Computed properties of Ga3Nb3N8 (Pm)

The starting structure is that of Ge3N4 (P6_3/m), with Ge replaced by equal parts of Ga and Nb in one ordered arrangement.

PBE: plane-wave DFT (Quantum ESPRESSO), gave the structure
HSE06@PBE: hybrid DFT (GPAW), at the PBE geometry
PET-MAD-S 1.6: machine-learned potential, relaxed for itself

Computing times, on virtual CPUs of a shared server
Method | k-points | One run
PBE (Quantum ESPRESSO) | 3×7×4 | 5.1 min on 8 CPUs
HSE06@PBE (GPAW) | 2×4×2 | not given
PET-MAD-S 1.6 | n/a | under 1 s on 1 CPU
One run is the wall time to compute the 14-atom cell from scratch, at fixed geometry with those k-points, plus any analysis of its bands, orbitals and charges, which differs between methods.

The HSE06@PBE k-mesh misses a band edge, which was reached by a step of 0.14 eV along the PBE bands.

The crystal is monoclinic (Pm). Its primitive cell in extended XYZ format, in Å:
14
Lattice="-8.2417 0 0.0005 0 -3.3473 0 3.7447 0 7.2765" pbc="T T T"
N -4.468 0 2.549
N -0.083 -1.674 4.724
N -1.577 0 2.488
N -7.143 -1.674 1.909
N -2.668 -1.674 0.223
N -1.374 0 7.147
N -3.086 -1.674 4.951
N 2.583 0 5.301
Ga 1.632 -1.674 5.568
Ga -6.174 0 1.524
Ga -1.467 -1.674 6.118
Nb -3.137 0 1.114
Nb -0.552 -1.674 2.889
Nb -3.966 0 4.435

Ga has 4 N at 1.91 to 2.01 Å.

Method | Band gap (eV) | Formation energy (eV/atom) | Volume per atom (Å³) | Bulk modulus (GPa)
PBE | 1.61 | −0.567 | 14.34 | n/a
HSE06@PBE | 2.98 | n/a | n/a | n/a
PET-MAD-S 1.6 | n/a | −0.762 | 13.89 | 119

In PBE the gap is indirect; the valence edge is mainly N p; the conduction edge is mainly Nb d.

At 0 K, PET-MAD-S 1.6 finds no imaginary vibration in a supercell of 56 atoms.